Ta3Nb3Sb2 (R-3)

Ta3Nb3Sb2 was modelled from Nb3Sb (Pm-3n) by making a 2 + 2 superlattice of Nb and Ta (111) planes.

Method
Structure relaxed by PBE in the program Quantum ESPRESSO. Also run on that structure: r2SCAN (VASP). Relaxed separately: the machine-learned potential PET-OMat-S.

Computing times, on virtual CPUs of a shared server
Method | k-points | One run
PBE (Quantum ESPRESSO) | 6×6×6 | 4.8 min on 16 CPUs
r2SCAN (VASP) | 6×6×6 | not given
PET-OMat-S | n/a | under 1 s on 1 CPU
One run is the wall time to compute the 16-atom cell from scratch, at fixed geometry with those k-points, plus any analysis of its bands, orbitals and charges, which differs between methods.

The density of states is a broadened average over interpolated bands, and can be 20% or more from the value at the Fermi level itself.

Structure
data_Ta3Nb3Sb2
_symmetry_space_group_name_H-M 'R-3'
_symmetry_Int_Tables_number 148
_cell_length_a 7.483
_cell_length_b 7.483
_cell_length_c 18.349
_cell_angle_alpha 90
_cell_angle_beta 90
_cell_angle_gamma 120
loop_
_atom_site_label
_atom_site_fract_x
_atom_site_fract_y
_atom_site_fract_z
Ta1 0.0017 0.2495 0.1252
Nb1 0.0816 0.665 0.0417
Sb1 0 0 0.2505
Sb2 0 0 0.5
Sb3 0 0 0

Stability
At 0 K, PET-OMat-S finds no imaginary vibration at the zone centre.

Properties
Property | Method and value
Formation energy (eV/atom) | PBE gives −0.187, PET-OMat-S gives −0.174
Volume per atom (Å³) | PBE gives 18.54, PET-OMat-S gives 18.78
Bulk modulus (GPa) | PET-OMat-S gives 165
Density of states within 0.4 eV of E_F (states/eV per atom) | PBE gives 0.52, r2SCAN gives 0.46

It has no band gap in PBE, and the states at the Fermi level are mainly Nb d and Ta d.